Relaxed structures: Bi

In pure Bi, one Bi atom in 32 was replaced by Al or Co. All runs used one cell of 32 atoms, in which the atoms and the lattice relaxed.

Al substituting for Bi in Bi (R-3m), 1 in 32, relaxed in r2SCAN:
{"group": "R3m", "cell": {"a": 18.002, "c": 12.437}, "sites": [["Al", "3a", 0, 0, 0.2185], ["Bi", "3a", 0, 0, 0.7692], ["Bi", "9b", 0.0002, 0.5001, 0.768], ["Bi", "9b", 0.0029, 0.5015, 0.2299], ["Bi", "9b", 0.0812, 0.1623, 0.4295], ["Bi", "9b", 0.0833, 0.1667, 0.8994], ["Bi", "9b", 0.1591, 0.0796, 0.1119], ["Bi", "9b", 0.1663, 0.0832, 0.564], ["Bi", "18c", 0, 0.2501, 0.2324], ["Bi", "18c", 0.0833, 0.4163, 0.435]]}

Al substituting for Bi in Bi (R-3m), 1 in 32, relaxed in PBEsol:
{"group": "R3m", "cell": {"a": 17.981, "c": 11.608}, "sites": [["Al", "3a", 0, 0, 0.2417], ["Bi", "3a", 0, 0, 0.761], ["Bi", "9b", 0.0003, 0.5001, 0.7607], ["Bi", "9b", 0.0018, 0.5009, 0.2383], ["Bi", "9b", 0.081, 0.162, 0.4232], ["Bi", "9b", 0.0831, 0.1662, 0.9038], ["Bi", "9b", 0.1545, 0.0773, 0.1074], ["Bi", "9b", 0.1668, 0.0834, 0.5692], ["Bi", "18c", 0.0839, 0.416, 0.429], ["Bi", "18c", 0.0841, 0.4168, 0.9027]]}

Co substituting for Bi in Bi (R-3m), 1 in 32, relaxed in r2SCAN:
{"group": "R3m", "cell": {"a": 17.891, "c": 12.244}, "sites": [["Bi", "3a", 0, 0, 0.7652], ["Bi", "9b", 0.0009, 0.5004, 0.767], ["Bi", "9b", 0.0057, 0.5028, 0.2187], ["Bi", "9b", 0.0768, 0.1536, 0.4186], ["Bi", "9b", 0.0823, 0.1646, 0.9014], ["Bi", "9b", 0.1353, 0.0676, 0.1309], ["Bi", "9b", 0.1664, 0.0832, 0.5645], ["Bi", "18c", 0.003, 0.2518, 0.762], ["Bi", "18c", 0.0845, 0.4168, 0.9001], ["Co", "3a", 0, 0, 0.259]]}

Co substituting for Bi in Bi (R-3m), 1 in 32, relaxed in PBEsol (doubtful: it relaxed to a cell whose proportions differ from the given one's by over 8%):
{"group": "R3m", "cell": {"a": 17.937, "c": 11.348}, "sites": [["Bi", "3a", 0, 0, 0.7542], ["Bi", "9b", 0.0001, 0.5, 0.7542], ["Bi", "9b", 0.0101, 0.505, 0.2284], ["Bi", "9b", 0.0727, 0.1453, 0.4038], ["Bi", "9b", 0.0813, 0.1626, 0.9121], ["Bi", "9b", 0.1348, 0.0674, 0.1277], ["Bi", "9b", 0.1674, 0.0837, 0.5728], ["Bi", "18c", 0, 0.2491, 0.7581], ["Bi", "18c", 0.0002, 0.2507, 0.2393], ["Co", "3a", 0, 0, 0.2646]]}
